Li4Hg2SiGeO8 (Pm)

This crystal was built from Li2CdGeO4 (Pmn21) by replacing 50% of the Ge by Si in an ordered pattern, then replacing Cd by Hg.

The geometry is from PBEsol (our DFT code, 420 eV cutoff) under symmetry constraints. Single-point runs followed with the hybrid HSE06@PBE (GPAW). Values from the machine-learned potential MACE-MPA-0 follow a separate relaxation.

Computing times, on virtual CPUs of a shared Intel Xeon (Granite Rapids) server
Method | k-points | One run
PBEsol (our DFT code) | 5×4×4 | 2.3 min on 1 CPU
r2SCAN (our DFT code) | 5×4×4 | 64 s on 1 CPU
HSE06@PBE (GPAW) | 3×2×3 | not given
MACE-MPA-0 | n/a | under 1 s on 1 CPU
One run is the wall time to compute the 16-atom cell from scratch, at fixed geometry with those k-points, plus any analysis of its bands, orbitals and charges, which differs between methods.

The HSE06@PBE k-mesh misses a band edge, which was reached by a step of 0.22 eV along the PBEsol bands. Spin-orbit coupling is left out of the properties listed below, though the crystal holds Hg.

The crystal is monoclinic (Pm). Its primitive cell in POSCAR format:
Li4Hg2SiGeO8
1.0
0 0.0037 5.1768
-6.5992 0 0
0 -5.4 -0.004
Li O Si Ge Hg
4 8 1 1 2
Direct
0.9879 0.2437 0.6749
0.4874 0.7553 0.3281
0.9879 0.7563 0.6749
0.4874 0.2447 0.3281
0.5526 0 0.1148
0.1651 0 0.7882
0.0526 0.5 0.8646
0.6396 0.5 0.2158
0.1148 0.2887 0.3403
0.6089 0.1971 0.6723
0.6089 0.8029 0.6723
0.1148 0.7113 0.3403
0.4807 0 0.8162
0.9789 0.5 0.1855
0.4921 0.5 0.8009
0.9845 0 0.1828

Property | Method and value
Band gap (eV) | PBEsol gives 1.39, HSE06@PBE gives 2.90
Formation energy (eV/atom) | PBEsol gives −1.812, MACE-MPA-0 gives −1.901
Volume per atom (Å³) | PBEsol gives 11.53, MACE-MPA-0 gives 12.21
Bulk modulus (GPa) | MACE-MPA-0 gives 72
Harmonic-mean electron mass (m_e) | PBEsol gives 0.342

In PBEsol the gap is indirect; the valence edge is mainly O p; the conduction edge is mainly Hg s, O s and O p.

At 0 K, MACE-MPA-0 finds no imaginary vibration in a supercell of 32 atoms.